Relaxed structures: SbTaC2

In SbTaC2, every Sb atom was replaced by P or Bi. Each began in the structure of SbTaC2, and the atoms and the lattice relaxed within its symmetry.

SbTaC2 (P63mc), relaxed in PBE+D3(BJ) (VASP):
{"group": "P6_3mc", "cell": {"a": 3.375, "c": 14.339}, "sites": [["C", "2a", 0, 0, 0.4661], ["C", "2b", "1/3", "2/3", 0.2788], ["Sb", "2a", 0, 0, 0.2045], ["Ta", "2b", "1/3", "2/3", 0.4266]]}
